Crystal record: Dy3Co9Al3Si2 (P-62m)

The starting structure is that of Ho3Rh9Sn3Si2 (P-62m), with Ho replaced by Dy, Rh replaced by Co, and Sn replaced by Al.

VASP relaxed the atoms and the lattice in PBE, with PBE PAW potentials (Al, Si, Co, Dy_3), a 520 eV cutoff, Gaussian smearing of 0.1 eV and 3×3×9 k-points along the computed cell's own vectors. The spins are collinear and spin–orbit coupling is left out, so no moment has an orbital part. An atom's moment is the part within a sphere round it, so the atoms' moments needn't add up to the cell's. In a test, such moments on V to Ni lay typically 0.2 to 0.4 μB from measured ordered moments. In a test, a search of spin orders like the one below ended with antiparallel spins for three in four known antiferromagnets, and with parallel ones for seven in eight ferromagnets.

Computing times, on virtual CPUs of a shared Intel Xeon server
Method | k-points | Work | Runs | Total CPU time
PBE (VASP) | 3×3×9 | 1 cell of 17 atoms, relaxed | 6 | 2 h
A total includes any relaxation, mostly from another method's geometry, and further runs for band edges, spin states, other properties or references, whose cells and meshes can differ.

The 4f electrons of Dy are frozen in the core, as in Dy³⁺, so no computed moment includes theirs. By Hund's rules the free ion has 10 μB, from spin and orbit together, and a crystal's field can lower that. The PBE formation energy is against the pure elements, each relaxed by the same method, and has no fitted corrections. In a test on known compounds, such values lay typically 0.05 eV per atom from measured enthalpies, and over 0.18 in one case of ten. It doesn't show whether the crystal is stable against other compounds.

Property | Method and value
Net spin moment of the 17-atom cell, without the 4f electrons of Dy | PBE gives 0.64 μB
Formation energy | PBE gives −0.409 eV/atom
Volume | PBE gives 13.98 Å³ per atom

In PBE the state given has antiparallel spins that don't cancel, and no gap or one of under 0.1 eV. Its spins started with sizes of 2.5 μB on Co. The crystal was first relaxed from a start with parallel spins, and one other pattern of signs was then tried at that geometry. The first state is the one given. The other had antiparallel spins that don't cancel, with a net moment of 0.36 μB for this cell, and lay within 1 meV per atom of Co of it, above or below. So small a difference leaves the true order open. The relaxation kept the symmetry of the atoms and their starting spins. Any distortions of under 0.02 Å were then averaged out.

The crystal is hexagonal, P-62m (No. 189), with a = 9.354 Å, c = 3.136 Å. These and the sites are of the conventional cell, and the computed one has 17 atoms.

Element | Site | Position | Spin moment in PBE, without the 4f electrons of Dy (μB)
Al | 3g | 0, 0.7578, 1/2 | −0.01
Si | 2d | 1/3, 2/3, 1/2 | 0.01
Co | 6j | 0.2981, 0.4766, 0 | −0.16
Co | 3f | 0, 0.1472, 0 | 0.55
Dy | 3g | 0, 0.3932, 1/2 | −0.01